Computed properties of Ge2HfZrO6 (P4mm)

This crystal was modelled from Pb2HfZrO6 (P4mm; itself made from Pb2ZrTiO6 by substitution) by replacing Pb by Ge.

VASP relaxed the cell in r2SCAN, with PBE PAW potentials (O, Ge_d, Zr_sv, Hf_pv), a 520 eV cutoff, Gaussian smearing of 0.02 eV. That geometry also served for the hybrid HSE06@PBE (GPAW).

Computing times, on virtual CPUs of a shared server
Method | k-points | One run
r2SCAN (VASP) | 4×4×6 | not given
r2SCAN (GPAW) | 4×4×6 | 9.1 min on 4 CPUs
rSCAN (GPAW) | 4×4×6 | 9.8 min on 4 CPUs
HSE06@PBE (GPAW) | 2×2×3 | 2 min on 2 CPUs
One run is the wall time to compute the 10-atom cell from scratch, at fixed geometry with those k-points, plus any analysis of its bands, orbitals and charges, which differs between methods.

A machine-learned potential finds that this structure, once disturbed, distorts and gains at least 152 meV per atom. The HSE06@PBE k-mesh misses a band edge, which was reached by a step of 0.41 eV along the r2SCAN bands.

The crystal is tetragonal (P4mm). Its primitive cell in JSON:
{"lattice_angstrom": [[0.0, -4.0181, 4.0181], [0.0, 4.0181, 4.0181], [-4.2729, 0.0, 0.0]], "species": ["O", "O", "O", "O", "O", "O", "Zr", "Hf", "Ge", "Ge"], "fractional": [[0.7514, 0.2486, 0.668], [0.2486, 0.2486, 0.668], [0.7514, 0.7514, 0.668], [0.2486, 0.7514, 0.668], [0.0, 0.0, 0.1089], [0.5, 0.5, 0.1013], [0.5, 0.5, 0.548], [0.0, 0.0, 0.5559], [0.5, 0.0, 0.9264], [0.0, 0.5, 0.9264]]}

At 0 K, the machine-learned potential SevenNet-0 finds it unstable, with imaginary vibration at the zone centre (down to 263i cm⁻¹).

Method | Band gap (eV) | Formation energy (eV/atom) | Volume per atom (Å³) | Harmonic-mean electron mass (m_e)
r2SCAN | 1.66 | −2.478 | 13.80 | 0.524
HSE06@PBE | 2.45 | n/a | n/a | n/a

In r2SCAN the gap is indirect; the valence edge is mainly O p and Ge s; the conduction edge is mainly Ge p.